Computed properties of TiVS2Te2 (P-6m2)

This crystal was built from TiMoS2Te2 (P-6m2; itself made from MoTe2 by substitution) by replacing Mo by V.

Our DFT code relaxed the cell in r2SCAN+rVV10, with our DFT code's soft PAW datasets, plane waves to 500 eV, Gaussian smearing of 0.1 eV. That geometry also served for the hybrid HSE06 (our DFT code). A copy was also relaxed with rVV10 (our DFT code) and optB88-vdW (VASP).

Computing times, on virtual CPUs of a shared AMD EPYC server
Method | k-points | One run
r2SCAN+rVV10 (our DFT code) | 11×11×3 | 1.9 min on 1 CPU
rVV10 (our DFT code) | 11×11×3 | 60 s on 1 CPU
optB88-vdW (VASP) | 11×11×3 | not given
r2SCAN+rVV10+SOC (VASP) | 11×11×3 | not given
SCAN (VASP) | 11×11×3 | not given
HLE17 (VASP) | 11×11×3 | not given
HSE06 (our DFT code) | 10×10×3 | 96 s on 8 CPUs
HSE06 (VASP) | 12×12×4 | not given
PBEsol+DMFT (w2dynamics) | 14×14×4 | not given
One run is the wall time to compute the 6-atom cell from scratch, at fixed geometry with those k-points, plus any analysis of its bands, orbitals and charges, which differs between methods. HSE06 (VASP) takes its exact exchange from every second k-point along each axis. DMFT's k-points and times are for primitive cells, which can have fewer atoms, and one run covers its bands and all the iterations of its loop.

r2SCAN+rVV10 tends to overstate a metal's moments. The formation energy's elemental references include the S8 molecule. HSE06 tends to make a metal's bands too wide and its moments too large, so a GGA is often nearer to measurement. The density of states is a broadened average over interpolated bands, and can be 20% or more from the value at the Fermi level itself. The spins were started parallel, and another order may lie lower.

The crystal is hexagonal (P-6m2). Its primitive cell in extended XYZ format, in Å:
6
Lattice="3.4515 0 0 -1.7258 2.9891 0 0 0 13.0194" pbc="T T T"
S 0 1.993 11.549
S 0 1.993 1.47
Ti 0 0 0
V 0 1.993 6.51
Te 0 0 4.717
Te 0 0 8.302

Property | Method and value
Formation energy (eV/atom) | r2SCAN+rVV10 gives −0.894, rVV10 gives −0.740, optB88-vdW gives −0.810
Spin moment per atom (μB) | r2SCAN+rVV10 gives 0.20, HSE06 gives 0.17, rVV10 gives 0.18, optB88-vdW gives 0.17
Volume per atom (Å³) | r2SCAN+rVV10 gives 22.39, rVV10 gives 22.70, optB88-vdW gives 22.33
Bulk modulus (GPa) | rVV10 gives 41
Density of states at E_F (states/eV per atom) | r2SCAN+rVV10 gives 0.57, HSE06 gives 0.33, rVV10 gives 0.77, optB88-vdW gives 0.82
Shear modulus (GPa) | rVV10 gives 13

It has no band gap in r2SCAN+rVV10. It has none in HSE06 either. Dynamical mean-field theory (PBEsol+DMFT in w2dynamics; U = 3.7 eV and J = 0.57 eV on Ti d; U = 4.9 eV and J = 0.64 eV on V d; a static U of 3 eV on S p and 2 eV on Te p) describes the paramagnet at 600 K. Such results depend on U and J, and some true Mott insulators stay metals. The paramagnet is a metal whose quasiparticles are damped, so its mass enhancement is rough. It has a mass enhancement of 1.6 and unscreened d moments of up to 0.8 μB.

At 0 K, r2SCAN+rVV10 finds no imaginary vibration at the zone centre.